KLiH2O2 (P21212)

KLiH2O2 was modelled from NaLiH2O2 (P21212; itself made from NaOH by substitution) by replacing Na by K.

How was it computed?
PBEsol: plane-wave DFT (VASP), gave the structure
r2SCAN+D3(BJ): meta-GGA DFT (GPAW), at the PBEsol geometry

Computing times, on virtual CPUs of a shared server
Method | k-points | One run
PBEsol (VASP) | 4×4×9 | not given
r2SCAN+D3(BJ) (GPAW) | 4×4×9 | 4.2 min on 4 CPUs
One run is the wall time to compute the 12-atom cell from scratch, at fixed geometry with those k-points, plus any analysis of its bands, orbitals and charges, which differs between methods.

A machine-learned potential finds that this structure, once disturbed, distorts and gains at least 81 meV per atom.

Where are the atoms?
The crystal is orthorhombic (P21212). Its primitive cell in extended XYZ format, in Å:
12
Lattice="6.8205 0 0 0 6.6221 0 0 0 2.8667" pbc="T T T"
H 1.405 1.349 1.733
H 2.006 4.66 1.134
H 5.416 5.274 1.733
H 4.815 1.963 1.134
Li 0 0 2.572
Li 3.41 3.311 0.294
O 0.989 1.174 0.861
O 2.421 4.485 2.006
O 5.832 5.448 0.861
O 4.399 2.137 2.006
K 3.41 0 0.39
K 0 3.311 2.477

Li has 4 O at 1.92 to 2.30 Å.

What does the calculation predict?
Property | PBEsol | r2SCAN+D3(BJ)
Band gap (eV) | 3.94 | 4.71
Formation energy (eV/atom) | −1.390 | n/a
Volume per atom (Å³) | 10.79 | n/a
Harmonic-mean electron mass (m_e) | 0.497 | n/a
Harmonic-mean hole mass (m_e) | 1.63 | n/a

In PBEsol the gap is direct; the valence edge is mainly O p; the conduction edge is mainly O s and K s.

What is known of its stability?
The machine-learned potential SevenNet-l3i5+D3(BJ) relaxes the crystal into a higher symmetry, or very nearly so.